Relaxed structures: VBrCl

In VBrCl, one Br atom in 12 was replaced by S or Se. All runs used one cell of 36 atoms, in which the atoms and the lattice relaxed.

S substituting for Br in VBrCl (Cm), 1 in 12, spin-polarized, relaxed in PBE+D3(BJ):
36
Lattice="-3.1911 -5.4848 5.988 -3.1911 5.4848 5.988 -8.8529 5.4848 -6.0014" pbc="T T T"
Cl -9.042 1.828 -1.4
Cl -2.944 1.828 -1.445
Cl -5.993 3.66 -1.439
Cl -8.983 5.493 -1.443
V -11.203 1.828 -0.088
V -5.017 1.828 -0.091
V -8.054 3.657 -0.069
V -11.038 5.483 -0.081
V -11.038 9.143 -0.081
V -1.862 0.115 0.017
Br -10.127 0.032 1.465
Br -4.02 0.006 1.451
Br -7.066 1.828 1.484
Br -10.127 3.624 1.465
Br -4.02 3.651 1.451
Br -7.085 5.473 1.5
Br -10.083 7.313 1.482
Cl -3.144 -1.803 4.513
Cl -9.167 1.828 4.541
Cl -12.175 3.649 4.545
Cl -9.184 5.481 4.549
Cl -6.137 -0.029 4.616
Cl -3.139 1.828 4.556
Cl -6.137 3.685 4.616
V -8.234 0.006 5.92
V -11.214 1.828 5.917
V -5.181 1.828 5.948
V -8.234 3.65 5.92
V -11.245 5.485 5.919
V -5.053 -1.943 6.005
S -4.293 -3.657 7.323
Br -4.22 -0.015 7.498
Br -7.255 1.828 7.483
Br -10.277 3.668 7.488
Br -4.22 3.672 7.498
Cl -6.335 -0.025 10.5

Se substituting for Br in VBrCl (Cm), 1 in 12, spin-polarized, relaxed in PBE+D3(BJ):
36
Lattice="-3.1963 -5.4976 5.9914 -3.1963 5.4976 5.9914 -8.8764 5.4976 -6.0099" pbc="T T T"
Cl -9.039 1.833 -1.418
Cl -2.939 1.833 -1.428
Cl -6.003 3.666 -1.446
Cl -9.005 5.497 -1.441
V -11.178 1.833 -0.096
V -5.029 1.833 -0.093
V -8.065 3.662 -0.077
V -11.069 5.497 -0.087
V -11.069 9.164 -0.087
V -1.886 0.082 0.007
Br -4.048 -0.01 1.442
Br -4.048 3.675 1.442
Br -10.132 0.021 1.457
Br -7.081 1.833 1.477
Br -10.132 3.645 1.457
Br -7.102 5.49 1.487
Br -10.107 7.33 1.47
Cl -3.148 -1.813 4.527
Cl -9.194 1.833 4.531
Cl -9.199 5.497 4.545
Cl -6.157 -0.023 4.603
Cl -3.153 1.833 4.562
Cl -12.201 3.665 4.55
Cl -6.157 3.688 4.603
V -8.256 0.01 5.91
V -11.241 1.833 5.911
V -5.203 1.833 5.94
V -8.256 3.655 5.91
V -11.261 5.5 5.915
V -5.082 -1.915 5.998
Se -4.296 -3.665 7.489
Br -4.234 0.001 7.496
Br -7.278 1.833 7.475
Br -10.298 3.672 7.478
Br -4.234 3.664 7.496
Cl -6.344 -0.02 10.518
